Relaxed structures: TiMoS4

In TiMoS4, one S atom in 16 (next to 3 Ti) was replaced by N or Bi. All runs used one cell of 24 atoms, in which the atoms and the lattice relaxed.

N substituting for S (next to 3 Ti) in TiMoS4 (P-6m2), 1 in 16, relaxed in PBE+D3(BJ) (VASP):
{"group": "P3m1", "cell": {"a": 6.445, "c": 11.911}, "sites": [["Mo", "1a", 0, 0, 0.9956], ["Mo", "3d", 0.0002, 0.5001, 0.9954], ["N", "1a", 0, 0, 0.4712], ["S", "1a", 0, 0, 0.6225], ["S", "1b", "1/3", "2/3", 0.1248], ["S", "1b", "1/3", "2/3", 0.8663], ["S", "3d", 0.0002, 0.5001, 0.3667], ["S", "3d", 0.0012, 0.5006, 0.6255], ["S", "3d", 0.3331, 0.1665, 0.1249], ["S", "3d", 0.3331, 0.1665, 0.8662], ["Ti", "1b", "1/3", "2/3", 0.497], ["Ti", "3d", 0.3505, 0.1752, 0.4955]]}

Bi substituting for S (next to 3 Ti) in TiMoS4 (P-6m2), 1 in 16, relaxed in PBE+D3(BJ) (VASP):
{"group": "P3m1", "cell": {"a": 6.382, "c": 12.477}, "sites": [["Bi", "1a", 0, 0, 0.3307], ["Mo", "1a", 0, 0, 0.9926], ["Mo", "3d", 0.001, 0.5005, 0.992], ["S", "1a", 0, 0, 0.629], ["S", "1b", "1/3", "2/3", 0.1176], ["S", "1b", "1/3", "2/3", 0.8676], ["S", "3d", 0.0032, 0.5016, 0.6374], ["S", "3d", 0.0034, 0.5017, 0.3848], ["S", "3d", 0.3326, 0.1663, 0.8678], ["S", "3d", 0.335, 0.1675, 0.1164], ["Ti", "1b", "1/3", "2/3", 0.5092], ["Ti", "3d", 0.345, 0.1725, 0.5194]]}
